SrEuCa2Mg2P2As2 (Cm)

SrEuCa2Mg2P2As2 was modelled from SrCaMgPAs (Cmc21) by making a 1 + 1 superlattice of Sr and Eu (001) planes (on the ordered crystal's own axes).

PBEsol: plane-wave DFT (VASP), gave the structure
MACE-MPA-0: machine-learned potential, relaxed for itself
r2SCAN: meta-GGA DFT (VASP), at the PBEsol geometry

Computing times, on virtual CPUs of a shared Intel Xeon server
Method | k-points | One run
PBEsol (VASP) | 8×5×8 | 13 min on 16 CPUs
r2SCAN (VASP) | 8×5×8 | 13 min on 16 CPUs
mBEEF (VASP) | 8×5×8 | 10 min on 16 CPUs
HSE06 (VASP) | 4×3×4 | 49 min on 16 CPUs
MACE-MPA-0 | n/a | under 1 s on 1 CPU
One run is the wall time to compute the 10-atom cell from scratch, at fixed geometry with those k-points, plus any analysis of its bands, orbitals and charges, which differs between methods.

The formation energy's elemental references include orthorhombic P. PBEsol: Without U the 4f levels lie too near the Fermi level. r2SCAN: Without U the 4f levels lie too near the Fermi level. The density of states is a broadened average over interpolated bands, and can be 20% or more from the value at the Fermi level itself. The spins were started parallel, and another order may lie lower.

data_SrEuCa2Mg2P2As2
_symmetry_space_group_name_H-M 'Cm'
_symmetry_Int_Tables_number 8
_cell_length_a 16.237
_cell_length_b 4.264
_cell_length_c 7.165
_cell_angle_alpha 90
_cell_angle_beta 91.05
_cell_angle_gamma 90
loop_
_atom_site_label
_atom_site_fract_x
_atom_site_fract_y
_atom_site_fract_z
Mg1 0.5975 0 0.3279
Mg2 0.403 0 0.8182
P1 0.8297 0 0.9048
P2 0.1735 0 0.4255
Ca1 0.9643 0 0.1596
Ca2 0.0339 0 0.662
As1 0.5601 0 0.9563
As2 0.4365 0 0.4501
Eu1 0.796 0 0.5037
Sr1 0.2056 0 0.0021

At 0 K, MACE-MPA-0 finds no imaginary vibration in a supercell of 20 atoms.

Property | PBEsol | MACE-MPA-0 | r2SCAN
Formation energy (eV/atom) | −1.095 | −1.082 | n/a
Spin moment per atom (μB) | 0.70 | n/a | 0.70
Volume per atom (Å³) | 24.80 | 25.56 | n/a
Bulk modulus (GPa) | n/a | 47 | n/a
Density of states within 0.4 eV of E_F (states/eV per atom) | 0.87 | n/a | 0.76

It has no band gap in PBEsol, and the states at the Fermi level are mainly Eu f.